Relaxed structures: CoCu

Biaxial strain was applied to CoCu in the (10-10) plane. Positive strain is tensile. The atoms and the rest of the lattice relaxed, so that the only stress is the imposed one.

CoCu (P-6m2), +0.75% biaxial strain in the (10-10) plane, spin-polarized, relaxed in PBEsol (GPAW):
{"group": "Amm2", "cell": {"a": 4.215, "b": 2.479, "c": 4.236}, "sites": [["Co", "2a", 0, 0, 0.0019], ["Cu", "2b", 0.5, 0, 0.6647]]}

CoCu (P-6m2), +0.75% biaxial strain in the (10-10) plane, spin-polarized, relaxed in LDA (VASP):
{"group": "Amm2", "cell": {"a": 4.141, "b": 2.447, "c": 4.179}, "sites": [["Co", "2a", 0, 0, 0.002], ["Cu", "2b", 0.5, 0, 0.6646]]}

CoCu (P-6m2), +1.5% biaxial strain in the (10-10) plane, spin-polarized, relaxed in PBEsol (GPAW):
{"group": "Amm2", "cell": {"a": 4.246, "b": 2.498, "c": 4.211}, "sites": [["Co", "2a", 0, 0, 0.0039], ["Cu", "2b", 0.5, 0, 0.6627]]}

CoCu (P-6m2), +1.5% biaxial strain in the (10-10) plane, spin-polarized, relaxed in LDA (VASP):
{"group": "Amm2", "cell": {"a": 4.172, "b": 2.465, "c": 4.152}, "sites": [["Co", "2a", 0, 0, 0.0043], ["Cu", "2b", 0.5, 0, 0.6624]]}

CoCu (P-6m2), +2.25% biaxial strain in the (10-10) plane, spin-polarized, relaxed in PBEsol (GPAW):
{"group": "Amm2", "cell": {"a": 4.277, "b": 2.516, "c": 4.187}, "sites": [["Co", "2a", 0, 0, 0.994], ["Cu", "2b", 0.5, 0, 0.3394]]}

CoCu (P-6m2), +2.25% biaxial strain in the (10-10) plane, spin-polarized, relaxed in LDA (VASP):
{"group": "Amm2", "cell": {"a": 4.203, "b": 2.483, "c": 4.126}, "sites": [["Co", "2a", 0, 0, 0.0067], ["Cu", "2b", 0.5, 0, 0.6599]]}

CoCu (P-6m2), +2.25% biaxial strain in the (10-10) plane, other dimensions held, spin-polarized, relaxed in PBEsol (GPAW):
{"group": "Amm2", "cell": {"a": 4.277, "b": 2.516, "c": 4.263}, "sites": [["Co", "2a", 0, 0, 0.9969], ["Cu", "2b", 0.5, 0, 0.3364]]}

CoCu (P-6m2), +2.25% biaxial strain in the (10-10) plane, other dimensions held, spin-polarized, relaxed in LDA (VASP):
{"group": "Amm2", "cell": {"a": 4.203, "b": 2.483, "c": 4.206}, "sites": [["Co", "2a", 0, 0, 0.0032], ["Cu", "2b", 0.5, 0, 0.6634]]}
